Orthorhombic LaZrGa2Pb2 from first principles

LaZrGa2Pb2 was modelled from CaZrGa2Pb2 (Amm2; itself made from TbSnGe by substitution) by replacing Ca by La.

PBE: plane-wave DFT (VASP), gave the structure
PET-OMat-S: machine-learned potential, relaxed for itself
r2SCAN: meta-GGA DFT (GPAW), at the PBE geometry

Computing times, on virtual CPUs of a shared server
Method | k-points | One run
PBE (VASP) | 9×9×9 | not given
r2SCAN (GPAW) | 9×9×9 | 15 min on 8 CPUs
PET-OMat-S | n/a | under 1 s on 1 CPU
One run is the wall time to compute the 6-atom cell from scratch, at fixed geometry with those k-points, plus any analysis of its bands, orbitals and charges, which differs between methods.

The density of states is a broadened average over interpolated bands, and can be 20% or more from the value at the Fermi level itself.

The crystal is orthorhombic (Amm2). Its primitive cell in extended XYZ format, in Å:
6
Lattice="-4.2911 0 0 0 4.4042 0 0 -2.2021 -8.2046" pbc="T T T"
La -2.146 0 -1.507
Ga 0 2.202 -0.505
Ga -2.146 0 -7.134
Zr 0 2.202 -6.753
Pb 0 0 -4.324
Pb -2.146 2.202 -4.39

Property | PBE | PET-OMat-S | r2SCAN
Formation energy (eV/atom) | −0.320 | −0.320 | n/a
Volume per atom (Å³) | 25.84 | 25.77 | n/a
Bulk modulus (GPa) | n/a | 53 | n/a
Density of states at E_F (states/eV per atom) | 0.65 | n/a | 0.58

It has no band gap in PBE.

At 0 K, PET-OMat-S finds a vibration that is very soft or unstable.